Relaxed structures: BeZn3Se4

In BeZn3Se4, every Be atom was replaced by Cd or Hg. Each began in the structure of BeZn3Se4, and the atoms and the lattice relaxed within its symmetry.

BeZn3Se4 (I-42m), relaxed in PBEsol (VASP):
{"group": "I-42m", "cell": {"a": 5.513, "c": 10.998}, "sites": [["Be", "2b", 0, 0, 0.5], ["Se", "8i", 0.2338, 0.2338, 0.6183], ["Zn", "2a", 0, 0, 0], ["Zn", "4d", 0, 0.5, 0.25]]}

BeZn3Se4 (I-42m), relaxed in LDA (Quantum ESPRESSO):
{"group": "I-42m", "cell": {"a": 5.446, "c": 10.863}, "sites": [["Be", "2b", 0, 0, 0.5], ["Se", "8i", 0.2341, 0.2341, 0.6184], ["Zn", "2a", 0, 0, 0], ["Zn", "4d", 0, 0.5, 0.25]]}

BeZn3Se4 (I-42m), relaxed in r2SCAN (GPAW):
{"group": "I-42m", "cell": {"a": 5.532, "c": 11.032}, "sites": [["Be", "2b", 0, 0, 0.5], ["Se", "8i", 0.2348, 0.2348, 0.6188], ["Zn", "2a", 0, 0, 0], ["Zn", "4d", 0, 0.5, 0.25]]}

HgZn3Se4 (I-42m), relaxed in LDA (Quantum ESPRESSO):
{"group": "I-42m", "cell": {"a": 5.69, "c": 11.348}, "sites": [["Hg", "2b", 0, 0, 0.5], ["Se", "8i", 0.2344, 0.2344, 0.1318], ["Zn", "2a", 0, 0, 0], ["Zn", "4d", 0, 0.5, 0.25]]}

HgZn3Se4 (I-42m), relaxed in r2SCAN (GPAW):
{"group": "I-42m", "cell": {"a": 5.788, "c": 11.529}, "sites": [["Hg", "2b", 0, 0, 0.5], ["Se", "8i", 0.2335, 0.2335, 0.1321], ["Zn", "2a", 0, 0, 0], ["Zn", "4d", 0, 0.5, 0.25]]}

HgZn3Se4 (I-42m), relaxed in HSE06 (VASP):
{"group": "I-42m", "cell": {"a": 5.819, "c": 11.612}, "sites": [["Hg", "2b", 0, 0, 0.5], ["Se", "8i", 0.2357, 0.2357, 0.1312], ["Zn", "2a", 0, 0, 0], ["Zn", "4d", 0, 0.5, 0.25]]}
